Relaxed structures: TiMoC

In TiMoC, every Mo atom was replaced by Si or W. Each began in the structure of TiMoC, and the atoms and the lattice relaxed within its symmetry.

TiMoC (I-4m2), relaxed in PBEsol (our DFT code):
{"group": "I-4m2", "cell": {"a": 4.227, "c": 8.486}, "sites": [["C", "2a", 0, 0, 0], ["C", "2c", 0, 0.5, 0.25], ["Mo", "4f", 0, 0.5, 0.0156], ["Ti", "4e", 0, 0, 0.2445]]}

TiMoC (I-4m2), relaxed in PW91 (VASP):
{"group": "I-4m2", "cell": {"a": 4.27, "c": 8.588}, "sites": [["C", "2a", 0, 0, 0], ["C", "2c", 0, 0.5, 0.25], ["Mo", "4f", 0, 0.5, 0.0167], ["Ti", "4e", 0, 0, 0.2436]]}

TiWC (I-4m2), relaxed in PW91 (VASP):
{"group": "I-4m2", "cell": {"a": 4.267, "c": 8.597}, "sites": [["C", "2a", 0, 0, 0], ["C", "2c", 0, 0.5, 0.25], ["Ti", "4e", 0, 0, 0.2446], ["W", "4f", 0, 0.5, 0.0157]]}

TiWC (I-4m2), relaxed in PBE (SIESTA):
{"group": "I-4m2", "cell": {"a": 4.266, "c": 8.6}, "sites": [["C", "2a", 0, 0, 0], ["C", "2c", 0, 0.5, 0.25], ["Ti", "4e", 0, 0, 0.2452], ["W", "4f", 0, 0.5, 0.015]]}
